Relaxed structures: Mg4Ta2O9

Biaxial strain was applied to Mg4Ta2O9 in the (11-20) plane. Positive strain is tensile. The atoms and the rest of the lattice relaxed, so that the only stress is the imposed one.

Mg4Ta2O9 (P-3c1), -2% biaxial strain in the (11-20) plane, relaxed in PBEsol (VASP):
{"group": "C2/c", "cell": {"a": 8.757, "b": 5.236, "c": 13.733, "beta": 90.0}, "sites": [["Mg", "8f", 0.1642, 0.4986, 0.1908], ["Mg", "8f", 0.1672, 0.4983, 0.9828], ["O", "4e", 0, 0.2836, 0.75], ["O", "8f", 0.0141, 0.3338, 0.0846], ["O", "8f", 0.1462, 0.1446, 0.2497], ["O", "8f", 0.1605, 0.1911, 0.5838], ["O", "8f", 0.1752, 0.1459, 0.9159], ["Ta", "8f", 0.0013, 0.0018, 0.1416]]}

Mg4Ta2O9 (P-3c1), -1% biaxial strain in the (11-20) plane, relaxed in PBEsol (VASP):
{"group": "C2/c", "cell": {"a": 8.847, "b": 5.197, "c": 13.873, "beta": 90.0}, "sites": [["Mg", "8f", 0.1654, 0.4994, 0.1907], ["Mg", "8f", 0.167, 0.4991, 0.9831], ["O", "4e", 0, 0.2859, 0.75], ["O", "8f", 0.0144, 0.3335, 0.0846], ["O", "8f", 0.1452, 0.1445, 0.2499], ["O", "8f", 0.1599, 0.1897, 0.5842], ["O", "8f", 0.1745, 0.1451, 0.9157], ["Ta", "8f", 0.0007, 0.001, 0.1422]]}

Mg4Ta2O9 (P-3c1), +2% biaxial strain in the (11-20) plane, other dimensions held, relaxed in PBEsol (VASP):
{"group": "C2/c", "cell": {"a": 9.115, "b": 5.159, "c": 14.293, "beta": 90.0}, "sites": [["Mg", "8f", 0.1661, 0.4991, 0.9837], ["Mg", "8f", 0.168, 0.4994, 0.1909], ["O", "4e", 0, 0.2895, 0.25], ["O", "8f", 0.0151, 0.3301, 0.5848], ["O", "8f", 0.1424, 0.1431, 0.7502], ["O", "8f", 0.1571, 0.187, 0.0853], ["O", "8f", 0.1719, 0.1429, 0.4149], ["Ta", "8f", 0.0007, 0.0013, 0.3563]]}
